Hf9Mo3CrGa (P63/mmc)

The starting structure is that of Hf9Mo4Si (P63/mmc), with the Mo on one of its sites replaced by Cr, and Si replaced by Ga.

Method
VASP relaxed the atoms and the lattice in PBE, with PBE PAW potentials (Cr_pv, Ga_d, Mo_pv, Hf_pv), a 520 eV cutoff, Gaussian smearing of 0.1 eV and 4×4×3 k-points along the computed cell's own vectors. The spins are collinear and spin–orbit coupling is left out, so no moment has an orbital part. An atom's moment is the part within a sphere round it, so the atoms' moments needn't add up to the cell's.

Computing times, on virtual CPUs of a shared server
Method | k-points | Work | Runs | Total CPU time
PBE (VASP) | 4×4×3 | 1 cell of 28 atoms, relaxed | 3 | 4.7 h
A total includes any relaxation, mostly from another method's geometry, and further runs for band edges, spin states, other properties or references, whose cells and meshes can differ.

The PBE formation energy is against the pure elements, each relaxed by the same method, and has no fitted corrections. In a test on known compounds, such values lay typically 0.05 eV per atom from measured enthalpies, and over 0.18 in one case of ten. It doesn't show whether the crystal is stable against other compounds.

Structure
The crystal is hexagonal (P63/mmc). Its 28-atom cell in POSCAR format:
Hf9Mo3CrGa
1.0
8.6286 0 0
-4.3143 7.4726 0
0 0 8.6147
Cr Ga Mo Hf
2 2 6 18
Direct
0 0 0
0 0 0.5
0.6667 0.3333 0.75
0.3333 0.6667 0.25
0.1078 0.2157 0.75
0.7843 0.8922 0.75
0.1078 0.8922 0.75
0.8922 0.7843 0.25
0.2157 0.1078 0.25
0.8922 0.1078 0.25
0.8058 0.6116 0.9537
0.3884 0.1942 0.9537
0.8058 0.1942 0.9537
0.1942 0.3884 0.0463
0.6116 0.8058 0.0463
0.1942 0.8058 0.0463
0.1942 0.3884 0.4537
0.6116 0.8058 0.4537
0.1942 0.8058 0.4537
0.8058 0.6116 0.5463
0.3884 0.1942 0.5463
0.8058 0.1942 0.5463
0.4608 0.9217 0.75
0.0783 0.5392 0.75
0.4608 0.5392 0.75
0.5392 0.0783 0.25
0.9217 0.4608 0.25
0.5392 0.4608 0.25

Spin moments in μB, in the same order of atoms:
PBE: 0.00 0.00 0.00 0.00 0.00 0.00 0.00 0.00 0.00 0.00 0.00 0.00 0.00 0.00 0.00 0.00 0.00 0.00 0.00 0.00 0.00 0.00 0.00 0.00 0.00 0.00 0.00 0.00

Results
Property | Method and value
Net spin moment of the 28-atom cell | PBE gives 0.00 μB
Formation energy | PBE gives −0.143 eV/atom
Volume | PBE gives 19.84 Å³ per atom

In PBE the state given has no atom with a moment of 0.1 μB or more, and no gap or one of under 0.1 eV. Its spins started with sizes of 3 μB on Cr. The crystal was first relaxed from a start with parallel spins, and one other pattern of signs was then tried at that geometry. That ended with much the same moments as the first. An order that wasn't tried may lie lower. The relaxation kept the symmetry of the atoms and their starting spins. Any distortions of under 0.02 Å were then averaged out.